Relaxed structures: Nb2WMoSe8

One point defect at a time was put into Nb2WMoSe8: Nb vacancy (site 2 of 2); W interstitial. The perfect cell has 24 atoms. Its lattice was held, and the atoms relaxed.

Nb2WMoSe8 (Pmm2), relaxed in r2SCAN+rVV10 (VASP):
{"group": "Pmm2", "cell": {"a": 3.384, "b": 12.993, "c": 5.867}, "sites": [["Mo", "1c", 0.5, 0, 0.8317], ["Nb", "1b", 0, 0.5, 0.6669], ["Nb", "1d", 0.5, 0.5, 0.1671], ["Se", "2g", 0, 0.126, 0.6657], ["Se", "2g", 0, 0.3699, 0.3338], ["Se", "2h", 0.5, 0.1257, 0.1668], ["Se", "2h", 0.5, 0.3699, 0.8338], ["W", "1a", 0, 0, 0.3343]]}

Nb2WMoSe8 (Pmm2), relaxed in rev-vdW-DF2 (VASP):
{"group": "Pmm2", "cell": {"a": 3.375, "b": 12.908, "c": 5.848}, "sites": [["Mo", "1c", 0.5, 0, 0.8324], ["Nb", "1b", 0, 0.5, 0.6665], ["Nb", "1d", 0.5, 0.5, 0.1666], ["Se", "2g", 0, 0.1283, 0.6665], ["Se", "2g", 0, 0.3675, 0.3333], ["Se", "2h", 0.5, 0.1281, 0.1668], ["Se", "2h", 0.5, 0.3675, 0.8333], ["W", "1a", 0, 0, 0.3345]]}

A neutral Nb vacancy (site 2 of 2) in Nb2WMoSe8 (Pmm2), 24-atom cell, relaxed in r2SCAN+rVV10 (VASP):
{"group": "Amm2", "cell": {"a": 12.993, "b": 6.767, "c": 11.735}, "sites": [["Mo", "4d", 0, 0.2499, 0.9162], ["Nb", "2b", 0.5, 0, 0.8403], ["Nb", "4e", 0.5, 0.2396, 0.0798], ["Se", "4c", 0.1258, 0, 0.3331], ["Se", "4c", 0.1259, 0, 0.8329], ["Se", "4c", 0.3692, 0, 0.1636], ["Se", "4c", 0.374, 0, 0.6667], ["Se", "8f", 0.1256, 0.2497, 0.5837], ["Se", "8f", 0.3692, 0.2456, 0.9181], ["W", "2a", 0, 0, 0.1673], ["W", "2a", 0, 0, 0.6674]]}

A neutral Nb vacancy (site 2 of 2) in Nb2WMoSe8 (Pmm2), 24-atom cell, relaxed in rev-vdW-DF2 (VASP):
{"group": "Amm2", "cell": {"a": 12.908, "b": 6.75, "c": 11.695}, "sites": [["Mo", "4d", 0, 0.2498, 0.9163], ["Nb", "2b", 0.5, 0, 0.8392], ["Nb", "4e", 0.5, 0.241, 0.0802], ["Se", "4c", 0.1281, 0, 0.3333], ["Se", "4c", 0.1283, 0, 0.8331], ["Se", "4c", 0.3674, 0, 0.1647], ["Se", "4c", 0.3715, 0, 0.6666], ["Se", "8f", 0.1281, 0.2497, 0.5835], ["Se", "8f", 0.3673, 0.247, 0.9176], ["W", "2a", 0, 0, 0.1671], ["W", "2a", 0, 0, 0.6673]]}

A neutral W interstitial in Nb2WMoSe8 (Pmm2), 24-atom cell, relaxed in r2SCAN+rVV10 (VASP):
25
Lattice="-3.3837 0 -5.8674 3.3837 0 -5.8674 0 -12.993 0" pbc="T T T"
Nb 0.812 -6.539 -10.273
W 0.812 -0.072 -10.206
Se -0.878 -8.236 -9.267
Se -0.877 -4.85 -9.265
Se 0.812 -11.398 -8.293
Se 0.812 -1.73 -8.297
Nb -0.885 -6.537 -7.297
Nb 2.509 -6.537 -7.297
Mo -0.852 -0.079 -7.339
Mo 2.476 -0.079 -7.339
Se 0.812 -4.829 -6.352
Se -2.572 -8.241 -6.339
Se 0.812 -8.25 -6.341
Se -2.572 -4.836 -6.337
Se -0.881 -11.433 -5.356
Se 2.505 -11.433 -5.356
Se -0.892 -1.716 -5.36
Se 2.516 -1.716 -5.36
Nb 0.812 -6.569 -4.395
W 0.812 -3.319 -4.377
W 0.812 -0.06 -4.374
Se -0.882 -8.236 -3.4
Se -0.883 -4.85 -3.397
Se 0.812 -11.43 -2.429
Se 0.812 -1.731 -2.42

A neutral W interstitial in Nb2WMoSe8 (Pmm2), 24-atom cell, relaxed in rev-vdW-DF2 (VASP):
25
Lattice="-3.3749 0 -5.8476 3.3749 0 -5.8476 0 -12.908 0" pbc="T T T"
Nb 0.81 -6.53 -10.244
W 0.81 -0.036 -10.17
Se -0.876 -8.242 -9.237
Se -0.862 -4.823 -9.227
Se 0.81 -11.255 -8.264
Se 0.81 -1.721 -8.268
Nb -0.9 -6.53 -7.272
Nb 2.52 -6.53 -7.272
Mo -0.846 -0.043 -7.317
Mo 2.466 -0.043 -7.317
Se -2.565 -8.259 -6.315
Se 0.81 -8.244 -6.316
Se -2.565 -4.795 -6.314
Se 0.81 -4.818 -6.337
Se -0.902 -1.703 -5.353
Se 2.522 -1.703 -5.353
Se -0.875 -11.297 -5.34
Se 2.495 -11.297 -5.34
Nb 0.81 -6.55 -4.368
W 0.81 -3.299 -4.365
W 0.81 -0.037 -4.361
Se -0.879 -8.242 -3.389
Se -0.893 -4.823 -3.379
Se 0.81 -11.295 -2.423
Se 0.81 -1.714 -2.396
